Relaxed structures: W2TiRuO8

Biaxial strain was applied to W2TiRuO8 in the (001) plane. Positive strain is tensile. Indices refer to the conventional cell of the ordered crystal (P2/m). The atoms and the rest of the lattice relaxed, so that the only stress is the imposed one.

W2TiRuO8 (P2/m), +1% biaxial strain in the (001) plane, relaxed in PBE (Quantum ESPRESSO):
{"group": "P2/m", "cell": {"a": 4.876, "b": 2.894, "c": 9.518, "beta": 91.39}, "sites": [["O", "2m", 0.2891, 0, 0.3495], ["O", "2m", 0.3103, 0, 0.8617], ["O", "2n", 0.1882, 0.5, 0.1034], ["O", "2n", 0.2179, 0.5, 0.6092], ["Ru", "1c", 0, 0, 0.5], ["Ti", "1a", 0, 0, 0], ["W", "2n", 0.4994, 0.5, 0.7474]]}

W2TiRuO8 (P2/m), +2% biaxial strain in the (001) plane, relaxed in PBE (Quantum ESPRESSO):
{"group": "P2/m", "cell": {"a": 4.925, "b": 2.923, "c": 9.391, "beta": 91.35}, "sites": [["O", "2m", 0.2941, 0, 0.3507], ["O", "2m", 0.3139, 0, 0.8627], ["O", "2n", 0.1849, 0.5, 0.1044], ["O", "2n", 0.2156, 0.5, 0.6098], ["Ru", "1c", 0, 0, 0.5], ["Ti", "1a", 0, 0, 0], ["W", "2n", 0.4986, 0.5, 0.7471]]}

W2TiRuO8 (P2/m), +3% biaxial strain in the (001) plane, relaxed in PBE (Quantum ESPRESSO):
{"group": "P2/m", "cell": {"a": 4.973, "b": 2.952, "c": 9.268, "beta": 91.33}, "sites": [["O", "2m", 0.2987, 0, 0.3517], ["O", "2m", 0.3172, 0, 0.8632], ["O", "2n", 0.1823, 0.5, 0.105], ["O", "2n", 0.214, 0.5, 0.61], ["Ru", "1c", 0, 0, 0.5], ["Ti", "1a", 0, 0, 0], ["W", "2n", 0.498, 0.5, 0.7466]]}

W2TiRuO8 (P2/m), +3% biaxial strain in the (001) plane, other dimensions held, relaxed in PBE (Quantum ESPRESSO):
{"group": "P2/m", "cell": {"a": 4.973, "b": 2.952, "c": 9.636, "beta": 91.43}, "sites": [["O", "2m", 0.2927, 0, 0.3473], ["O", "2m", 0.315, 0, 0.8582], ["O", "2n", 0.1855, 0.5, 0.101], ["O", "2n", 0.2209, 0.5, 0.6092], ["Ru", "1c", 0, 0, 0.5], ["Ti", "1a", 0, 0, 0], ["W", "2n", 0.4968, 0.5, 0.7455]]}
